Relaxed structures: WN

Biaxial strain was applied to WN in the (0001) plane. Positive strain is tensile. The atoms and the rest of the lattice relaxed, so that the only stress is the imposed one.

WN (P-6m2), -1.2% biaxial strain in the (0001) plane, relaxed in PBE (VASP):
{"group": "P-6m2", "cell": {"a": 2.837, "c": 2.937}, "sites": [["N", "1e", "2/3", "1/3", 0], ["W", "1b", 0, 0, 0.5]]}

WN (P-6m2), +1.2% biaxial strain in the (0001) plane, relaxed in PBE (VASP):
{"group": "P-6m2", "cell": {"a": 2.906, "c": 2.88}, "sites": [["N", "1e", "2/3", "1/3", 0], ["W", "1b", 0, 0, 0.5]]}

WN (P-6m2), +2.4% biaxial strain in the (0001) plane, relaxed in PBE (VASP):
{"group": "P-6m2", "cell": {"a": 2.94, "c": 2.855}, "sites": [["N", "1e", "2/3", "1/3", 0], ["W", "1b", 0, 0, 0.5]]}

WN (P-6m2), +2.4% biaxial strain in the (0001) plane, other dimensions held, relaxed in PBE (VASP):
{"group": "P-6m2", "cell": {"a": 2.94, "c": 2.907}, "sites": [["N", "1e", "2/3", "1/3", 0], ["W", "1b", 0, 0, 0.5]]}
